Relaxed structures: In5GaSe3S3

In In5GaSe3S3, one Ga atom in 4 was replaced by Si or Pb. All runs used one cell of 48 atoms, in which the atoms and the lattice relaxed.

In5GaSe3S3 (P3m1), relaxed in r2SCAN+D3(BJ):
{"group": "P3m1", "cell": {"a": 3.901, "c": 24.668}, "sites": [["Ga", "1a", 0, 0, 0], ["In", "1a", 0, 0, 0.8938], ["In", "1b", "1/3", "2/3", 0.2168], ["In", "1b", "1/3", "2/3", 0.33], ["In", "1c", "2/3", "1/3", 0.5558], ["In", "1c", "2/3", "1/3", 0.6684], ["S", "1a", 0, 0, 0.1701], ["S", "1a", 0, 0, 0.3764], ["S", "1c", "2/3", "1/3", 0.8473], ["Se", "1b", "1/3", "2/3", 0.5018], ["Se", "1b", "1/3", "2/3", 0.7222], ["Se", "1c", "2/3", "1/3", 0.0443]]}

In5GaSe3S3 (P3m1), relaxed in rVV10:
{"group": "P3m1", "cell": {"a": 3.988, "c": 24.46}, "sites": [["Ga", "1a", 0, 0, 0.9987], ["In", "1a", 0, 0, 0.1079], ["In", "1b", "1/3", "2/3", 0.6685], ["In", "1b", "1/3", "2/3", 0.7846], ["In", "1c", "2/3", "1/3", 0.3301], ["In", "1c", "2/3", "1/3", 0.4457], ["S", "1a", 0, 0, 0.6212], ["S", "1a", 0, 0, 0.8322], ["S", "1c", "2/3", "1/3", 0.1552], ["Se", "1b", "1/3", "2/3", 0.2749], ["Se", "1b", "1/3", "2/3", 0.5009], ["Se", "1c", "2/3", "1/3", 0.953]]}

In5GaSe3S3 (P3m1), relaxed in r2SCAN+rVV10:
{"group": "P3m1", "cell": {"a": 3.899, "c": 24.628}, "sites": [["Ga", "1a", 0, 0, 0], ["In", "1a", 0, 0, 0.8936], ["In", "1b", "1/3", "2/3", 0.2168], ["In", "1b", "1/3", "2/3", 0.3301], ["In", "1c", "2/3", "1/3", 0.5557], ["In", "1c", "2/3", "1/3", 0.6685], ["S", "1a", 0, 0, 0.1698], ["S", "1a", 0, 0, 0.3768], ["S", "1c", "2/3", "1/3", 0.8469], ["Se", "1b", "1/3", "2/3", 0.5015], ["Se", "1b", "1/3", "2/3", 0.7226], ["Se", "1c", "2/3", "1/3", 0.0445]]}

Si substituting for Ga in In5GaSe3S3 (P3m1), 1 in 4, spin-polarized, relaxed in r2SCAN+D3(BJ):
{"group": "P3m1", "cell": {"a": 7.822, "c": 24.59}, "sites": [["Ga", "3d", 0.0075, 0.5038, 0.0001], ["In", "1a", 0, 0, 0.1036], ["In", "1b", "1/3", "2/3", 0.3311], ["In", "1b", "1/3", "2/3", 0.4441], ["In", "1c", "2/3", "1/3", 0.6701], ["In", "1c", "2/3", "1/3", 0.7836], ["In", "3d", 0.0058, 0.5029, 0.1063], ["In", "3d", 0.1668, 0.3336, 0.6704], ["In", "3d", 0.1668, 0.3337, 0.784], ["In", "3d", 0.3336, 0.1668, 0.3312], ["In", "3d", 0.3336, 0.1668, 0.4442], ["S", "1a", 0, 0, 0.6242], ["S", "1a", 0, 0, 0.8304], ["S", "1b", "1/3", "2/3", 0.1555], ["S", "3d", 0.0001, 0.5001, 0.624], ["S", "3d", 0.3311, 0.1655, 0.1505], ["S", "3d", 0.5004, 0.0008, 0.8308], ["Se", "1b", "1/3", "2/3", 0.9535], ["Se", "1c", "2/3", "1/3", 0.2771], ["Se", "1c", "2/3", "1/3", 0.4982], ["Se", "3d", 0.1665, 0.333, 0.2774], ["Se", "3d", 0.1667, 0.3334, 0.498], ["Se", "3d", 0.3218, 0.1609, 0.9579], ["Si", "1a", 0, 0, 0.9968]]}

Si substituting for Ga in In5GaSe3S3 (P3m1), 1 in 4, spin-polarized, relaxed in rVV10 (doubtful):
{"group": "P3m1", "cell": {"a": 7.993, "c": 24.442}, "sites": [["Ga", "3d", 0.0109, 0.5054, 0.9991], ["In", "1a", 0, 0, 0.1063], ["In", "1b", "1/3", "2/3", 0.33], ["In", "1b", "1/3", "2/3", 0.4457], ["In", "1c", "2/3", "1/3", 0.6681], ["In", "1c", "2/3", "1/3", 0.7843], ["In", "3d", 0.0053, 0.5027, 0.1084], ["In", "3d", 0.1669, 0.3339, 0.6685], ["In", "3d", 0.167, 0.334, 0.7849], ["In", "3d", 0.3337, 0.1668, 0.3299], ["In", "3d", 0.3338, 0.1669, 0.4457], ["S", "1a", 0, 0, 0.6218], ["S", "1a", 0, 0, 0.8319], ["S", "1b", "1/3", "2/3", 0.1582], ["S", "3d", 0.0001, 0.5001, 0.6213], ["S", "3d", 0.3308, 0.1654, 0.1534], ["S", "3d", 0.5006, 0.0012, 0.8327], ["Se", "1b", "1/3", "2/3", 0.9498], ["Se", "1c", "2/3", "1/3", 0.2743], ["Se", "1c", "2/3", "1/3", 0.5009], ["Se", "3d", 0.1666, 0.3332, 0.2747], ["Se", "3d", 0.1666, 0.3332, 0.5007], ["Se", "3d", 0.3165, 0.1582, 0.9556], ["Si", "1a", 0, 0, 0.9968]]}

Si substituting for Ga in In5GaSe3S3 (P3m1), 1 in 4, spin-polarized, relaxed in r2SCAN+rVV10:
{"group": "P3m1", "cell": {"a": 7.816, "c": 24.554}, "sites": [["Ga", "3d", 0.0075, 0.5037, 0.0001], ["In", "1a", 0, 0, 0.1038], ["In", "1b", "1/3", "2/3", 0.331], ["In", "1b", "1/3", "2/3", 0.4442], ["In", "1c", "2/3", "1/3", 0.6699], ["In", "1c", "2/3", "1/3", 0.7836], ["In", "3d", 0.0057, 0.5029, 0.1065], ["In", "3d", 0.1668, 0.3336, 0.6702], ["In", "3d", 0.1669, 0.3337, 0.784], ["In", "3d", 0.3336, 0.1668, 0.3311], ["In", "3d", 0.3336, 0.1668, 0.4443], ["S", "1a", 0, 0, 0.6237], ["S", "1a", 0, 0, 0.8307], ["S", "1b", "1/3", "2/3", 0.156], ["S", "3d", 0.0001, 0.5001, 0.6235], ["S", "3d", 0.3311, 0.1656, 0.151], ["S", "3d", 0.5004, 0.0008, 0.831], ["Se", "1b", "1/3", "2/3", 0.9533], ["Se", "1c", "2/3", "1/3", 0.2767], ["Se", "1c", "2/3", "1/3", 0.4986], ["Se", "3d", 0.1665, 0.333, 0.2771], ["Se", "3d", 0.1667, 0.3334, 0.4983], ["Se", "3d", 0.3224, 0.1612, 0.9576], ["Si", "1a", 0, 0, 0.9967]]}

Pb substituting for Ga in In5GaSe3S3 (P3m1), 1 in 4, spin-polarized, relaxed in r2SCAN+D3(BJ):
{"group": "P3m1", "cell": {"a": 7.862, "c": 24.719}, "sites": [["Ga", "3d", 0.5038, 0.0077, 0.9993], ["In", "1a", 0, 0, 0.1203], ["In", "1b", "1/3", "2/3", 0.3325], ["In", "1b", "1/3", "2/3", 0.4451], ["In", "1c", "2/3", "1/3", 0.6692], ["In", "1c", "2/3", "1/3", 0.7823], ["In", "3d", 0.1664, 0.3327, 0.6685], ["In", "3d", 0.1664, 0.3328, 0.7815], ["In", "3d", 0.3328, 0.1664, 0.4454], ["In", "3d", 0.333, 0.1665, 0.3329], ["In", "3d", 0.502, 0.004, 0.106], ["Pb", "1a", 0, 0, 0.9991], ["S", "1a", 0, 0, 0.6226], ["S", "1a", 0, 0, 0.8279], ["S", "1b", "1/3", "2/3", 0.1497], ["S", "3d", 0.0014, 0.5007, 0.8274], ["S", "3d", 0.3471, 0.1736, 0.1568], ["S", "3d", 0.5002, 0.0005, 0.6232], ["Se", "1b", "1/3", "2/3", 0.9585], ["Se", "1c", "2/3", "1/3", 0.2803], ["Se", "1c", "2/3", "1/3", 0.4983], ["Se", "3d", 0.1665, 0.3331, 0.2795], ["Se", "3d", 0.1669, 0.3339, 0.4985], ["Se", "3d", 0.3648, 0.1824, 0.9498]]}

Pb substituting for Ga in In5GaSe3S3 (P3m1), 1 in 4, spin-polarized, relaxed in rVV10:
{"group": "P3m1", "cell": {"a": 8.034, "c": 24.535}, "sites": [["Ga", "3d", 0.5026, 0.0053, 0.998], ["In", "1a", 0, 0, 0.1223], ["In", "1b", "1/3", "2/3", 0.331], ["In", "1b", "1/3", "2/3", 0.4464], ["In", "1c", "2/3", "1/3", 0.6677], ["In", "1c", "2/3", "1/3", 0.7837], ["In", "3d", 0.1664, 0.3328, 0.6671], ["In", "3d", 0.1664, 0.3328, 0.7829], ["In", "3d", 0.3328, 0.1664, 0.4468], ["In", "3d", 0.333, 0.1665, 0.3315], ["In", "3d", 0.5011, 0.0023, 0.1076], ["Pb", "1a", 0, 0, 0.998], ["S", "1a", 0, 0, 0.6204], ["S", "1a", 0, 0, 0.8304], ["S", "1b", "1/3", "2/3", 0.1529], ["S", "3d", 0.0015, 0.5007, 0.8298], ["S", "3d", 0.3472, 0.1736, 0.1589], ["S", "3d", 0.5001, 0.0003, 0.621], ["Se", "1b", "1/3", "2/3", 0.9548], ["Se", "1c", "2/3", "1/3", 0.2775], ["Se", "1c", "2/3", "1/3", 0.5009], ["Se", "3d", 0.1665, 0.333, 0.2767], ["Se", "3d", 0.167, 0.3339, 0.5012], ["Se", "3d", 0.3636, 0.1818, 0.9473]]}

Pb substituting for Ga in In5GaSe3S3 (P3m1), 1 in 4, spin-polarized, relaxed in r2SCAN+rVV10:
{"group": "P3m1", "cell": {"a": 7.856, "c": 24.672}, "sites": [["Ga", "3d", 0.5038, 0.0077, 0.9992], ["In", "1a", 0, 0, 0.1206], ["In", "1b", "1/3", "2/3", 0.3323], ["In", "1b", "1/3", "2/3", 0.4451], ["In", "1c", "2/3", "1/3", 0.6691], ["In", "1c", "2/3", "1/3", 0.7825], ["In", "3d", 0.1664, 0.3327, 0.6684], ["In", "3d", 0.1664, 0.3328, 0.7815], ["In", "3d", 0.3327, 0.1664, 0.4454], ["In", "3d", 0.3329, 0.1664, 0.3328], ["In", "3d", 0.502, 0.0039, 0.1062], ["Pb", "1a", 0, 0, 0.9992], ["S", "1a", 0, 0, 0.6221], ["S", "1a", 0, 0, 0.8284], ["S", "1b", "1/3", "2/3", 0.1502], ["S", "3d", 0.0015, 0.5007, 0.8278], ["S", "3d", 0.3473, 0.1736, 0.1573], ["S", "3d", 0.5003, 0.0005, 0.6228], ["Se", "1b", "1/3", "2/3", 0.9582], ["Se", "1c", "2/3", "1/3", 0.28], ["Se", "1c", "2/3", "1/3", 0.4985], ["Se", "3d", 0.1665, 0.333, 0.2791], ["Se", "3d", 0.167, 0.3339, 0.4988], ["Se", "3d", 0.3646, 0.1823, 0.9495]]}
